Relaxed structures: GaN

In GaN, one Ga atom in 16 was replaced by V, Ru or W. All runs used one cell of 32 atoms, in which the atoms and the lattice relaxed.

GaN (Fm-3m), relaxed in r2SCAN+D3(BJ)-ATM (our DFT code):
{"group": "Fm-3m", "cell": {"a": 4.207}, "sites": [["Ga", "4a", 0, 0, 0], ["N", "4b", 0, 0, 0.5]]}

GaN (Fm-3m), relaxed in HSE12 (our DFT code):
{"group": "Fm-3m", "cell": {"a": 4.198}, "sites": [["Ga", "4a", 0, 0, 0], ["N", "4b", 0, 0, 0.5]]}

V substituting for Ga in GaN (Fm-3m), 1 in 16, spin-polarized, relaxed in r2SCAN (our DFT code):
{"group": "Im-3m", "cell": {"a": 8.441}, "sites": [["Ga", "6b", 0, 0, 0.5], ["Ga", "24h", 0, 0.2502, 0.2502], ["N", "8c", 0.25, 0.25, 0.25], ["N", "12d", 0, 0.25, 0.5], ["N", "12e", 0, 0, 0.2517], ["V", "2a", 0, 0, 0]]}

V substituting for Ga in GaN (Fm-3m), 1 in 16, spin-polarized, relaxed in PBEsol (VASP):
{"group": "Im-3m", "cell": {"a": 8.45}, "sites": [["Ga", "6b", 0, 0, 0.5], ["Ga", "24h", 0, 0.25, 0.25], ["N", "8c", 0.25, 0.25, 0.25], ["N", "12d", 0, 0.25, 0.5], ["N", "12e", 0, 0, 0.2499], ["V", "2a", 0, 0, 0]]}

V substituting for Ga in GaN (Fm-3m), 1 in 16, spin-polarized, relaxed in r2SCAN+D3(BJ)-ATM (our DFT code):
{"group": "Im-3m", "cell": {"a": 8.421}, "sites": [["Ga", "6b", 0, 0, 0.5], ["Ga", "24h", 0, 0.2502, 0.2502], ["N", "8c", 0.25, 0.25, 0.25], ["N", "12d", 0, 0.25, 0.5], ["N", "12e", 0, 0, 0.2518], ["V", "2a", 0, 0, 0]]}

Ru substituting for Ga in GaN (Fm-3m), 1 in 16, spin-polarized, relaxed in r2SCAN (our DFT code):
{"group": "Im-3m", "cell": {"a": 8.452}, "sites": [["Ga", "6b", 0, 0, 0.5], ["Ga", "24h", 0, 0.2503, 0.2503], ["N", "8c", 0.25, 0.25, 0.25], ["N", "12d", 0, 0.25, 0.5], ["N", "12e", 0, 0, 0.253], ["Ru", "2a", 0, 0, 0]]}

Ru substituting for Ga in GaN (Fm-3m), 1 in 16, spin-polarized, relaxed in PBEsol (VASP):
{"group": "Im-3m", "cell": {"a": 8.461}, "sites": [["Ga", "6b", 0, 0, 0.5], ["Ga", "24h", 0, 0.2502, 0.2502], ["N", "8c", 0.25, 0.25, 0.25], ["N", "12d", 0, 0.25, 0.5], ["N", "12e", 0, 0, 0.251], ["Ru", "2a", 0, 0, 0]]}

Ru substituting for Ga in GaN (Fm-3m), 1 in 16, spin-polarized, relaxed in r2SCAN+D3(BJ)-ATM (our DFT code):
{"group": "Im-3m", "cell": {"a": 8.433}, "sites": [["Ga", "6b", 0, 0, 0.5], ["Ga", "24h", 0, 0.2503, 0.2503], ["N", "8c", 0.25, 0.25, 0.25], ["N", "12d", 0, 0.25, 0.5], ["N", "12e", 0, 0, 0.2531], ["Ru", "2a", 0, 0, 0]]}

W substituting for Ga in GaN (Fm-3m), 1 in 16, spin-polarized, relaxed in r2SCAN (our DFT code):
{"group": "Im-3m", "cell": {"a": 8.484}, "sites": [["Ga", "6b", 0, 0, 0.5], ["Ga", "24h", 0, 0.2518, 0.2518], ["N", "8c", 0.25, 0.25, 0.25], ["N", "12d", 0, 0.25, 0.5], ["N", "12e", 0, 0, 0.2561], ["W", "2a", 0, 0, 0]]}

W substituting for Ga in GaN (Fm-3m), 1 in 16, spin-polarized, relaxed in PBEsol (VASP) (doubtful):
{"group": "Im-3m", "cell": {"a": 8.511}, "sites": [["Ga", "6b", 0, 0, 0.5], ["Ga", "24h", 0, 0.2522, 0.2522], ["N", "8c", 0.25, 0.25, 0.25], ["N", "12d", 0, 0.25, 0.5], ["N", "12e", 0, 0, 0.2508], ["W", "2a", 0, 0, 0]]}

W substituting for Ga in GaN (Fm-3m), 1 in 16, spin-polarized, relaxed in r2SCAN+D3(BJ)-ATM (our DFT code):
{"group": "Im-3m", "cell": {"a": 8.464}, "sites": [["Ga", "6b", 0, 0, 0.5], ["Ga", "24h", 0, 0.2518, 0.2518], ["N", "8c", 0.25, 0.25, 0.25], ["N", "12d", 0, 0.25, 0.5], ["N", "12e", 0, 0, 0.2561], ["W", "2a", 0, 0, 0]]}

W substituting for Ga in GaN (Fm-3m), 1 in 16, spin-polarized, relaxed in HSE12 (our DFT code):
{"group": "Im-3m", "cell": {"a": 8.428}, "sites": [["Ga", "6b", 0, 0, 0.5], ["Ga", "24h", 0, 0.2513, 0.2513], ["N", "8c", 0.25, 0.25, 0.25], ["N", "12d", 0, 0.25, 0.5], ["N", "12e", 0, 0, 0.2594], ["W", "2a", 0, 0, 0]]}
